Computed properties of PtCoSi (P4/nmm)

PtCoSi was modelled from PtNiSi (P4/nmm) by replacing Ni by Co.

The geometry is from r2SCAN (our DFT code, 500 eV cutoff) under symmetry constraints. Values from the hybrid HSE06 (our DFT code) follow a separate relaxation.

Computing times, on virtual CPUs of a shared AMD EPYC server
Method | k-points | One run
r2SCAN (our DFT code) | 11×11×7 | 48 s on 1 CPU
r2SCAN+rVV10 (our DFT code) | 11×11×7 | 38 s on 1 CPU
r2SCAN-L (VASP) | 11×11×7 | not given
HSE06 (our DFT code) | 9×9×6 | 72 s on 4 CPUs
HISS+SOC (our DFT code) | 9×9×6 | 5.2 min on 16 CPUs
PBEsol+DMFT (w2dynamics) | 14×14×8 | not given
One run is the wall time to compute the 6-atom cell from scratch, at fixed geometry with those k-points, plus any analysis of its bands, orbitals and charges, which differs between methods. DMFT's k-points and times are for primitive cells, which can have fewer atoms, and one run covers its bands and all the iterations of its loop.

The properties listed below are for a state with no moment on Co. The plasma energy is the unscreened one, from the bands' slopes on the Fermi surface, which was sampled on a fine grid of its own, and not on the k-mesh. It is not the plasmon's energy, which is shifted by transitions between bands. Among metals that have been measured, Drude fits to optical data mostly come within 10% of such values for simple and noble metals. They are up to about 40% lower for transition metals and their compounds, and lower still for strongly correlated ones. The mean over directions is a root mean square. Spin-orbit coupling can matter with Pt: in tests on metals with 5d elements, it lowered the plasma energy by 5% typically and 17% at most. The resistivity is only the part that phonons cause in a perfect, ordered crystal, by the Boltzmann equation with harmonic phonons and no thermal expansion. In tests, half of 74 compounds measured 1.1 to 2 times r2SCAN's value, or 1.2 to 2.1 times PBEsol's, in part from their defects. A quarter measured more, carbides often several times as much, and a few about a third less than was computed. Spin-orbit coupling is left out, and can matter with Pt: in tests with Ta, W, Re, Ir and Pt, leaving it out put the resistivity 4 to 36% low. The mean over directions is the inverse of the mean conductivity, and is near a polycrystal's value. HSE06 tends to make a metal's bands too wide and its moments too large, so a GGA is often nearer to measurement.

The crystal is tetragonal, P4/nmm (No. 129, origin choice 1), with a = 3.575 Å, c = 5.900 Å. Its sites are Si 2c (0, 1/2, 0.234); Co 2a (0, 0, 0); Pt 2c (1/2, 0, 0.365).

Formation energy (eV/atom): r2SCAN gives −0.472, HSE06 gives −0.431
Volume per atom (Å³): r2SCAN gives 12.57, HSE06 gives 12.39
Resistivity from phonons at 300 K (mean over directions), in μΩ cm: r2SCAN gives 24.5
Drude plasma energy (mean over directions), in eV: r2SCAN gives 3.92

It has no band gap in r2SCAN, and the states at the Fermi level are mainly Co d. It has none in HSE06 or HISS+SOC either. PBEsol in our DFT code disagrees on the formation energy, giving −0.599 eV/atom. Dynamical mean-field theory (PBEsol+DMFT in w2dynamics; U = 7.3 eV and J = 0.88 eV on Co d) describes the paramagnet at 600 K. Such results depend on U and J. The paramagnet is a Fermi liquid. It has a mass enhancement of 1.4 and no large unscreened d moment.

At 0 K, r2SCAN finds no imaginary vibration in a supercell of 192 atoms.